ZrAuSn (Pnma)

ZrAuSn was modelled from ZrCuSn (Pnma) by replacing Cu by Au.

How was it computed?
We optimised the atoms and lattice with plane-wave PBEsol in VASP, keeping the symmetry. For comparison we relaxed it with the machine-learned potential PET-OMAD-S and r2SCAN (VASP).

Computing times, on virtual CPUs of a shared Intel Xeon server
Method | k-points | One run
PBEsol (VASP) | 5×7×4 | 2.7 min on 4 CPUs
r2SCAN (VASP) | 5×7×4 | 4 min on 16 CPUs
TM (VASP) | 5×7×4 | 8.9 min on 16 CPUs
PET-OMAD-S | n/a | under 1 s on 1 CPU
One run is the wall time to compute the 12-atom cell from scratch, at fixed geometry with those k-points, plus any analysis of its bands, orbitals and charges, which differs between methods.

The density of states is a broadened average over interpolated bands, and can be 20% or more from the value at the Fermi level itself.

Where are the atoms?
data_ZrAuSn
_symmetry_space_group_name_H-M 'Pnma'
_symmetry_Int_Tables_number 62
_cell_length_a 6.611
_cell_length_b 4.537
_cell_length_c 8.069
_cell_angle_alpha 90
_cell_angle_beta 90
_cell_angle_gamma 90
loop_
_atom_site_label
_atom_site_fract_x
_atom_site_fract_y
_atom_site_fract_z
Au1 0.3059 0.25 0.0846
Zr1 0.0048 0.75 0.2196
Sn1 0.2372 0.25 0.4121

What does the calculation predict?
Property | PBEsol | PET-OMAD-S | r2SCAN
Formation energy (eV/atom) | −0.530 | −0.534 | n/a
Volume per atom (Å³) | 20.17 | 20.09 | 20.75
Bulk modulus (GPa) | n/a | 123 | n/a
Density of states within 0.4 eV of E_F (states/eV per atom) | 0.45 | n/a | 0.42

It has no band gap in PBEsol, and the states at the Fermi level are mainly Zr d.

What is known of its stability?
At 0 K, PET-OMAD-S finds no imaginary vibration in a supercell of 48 atoms.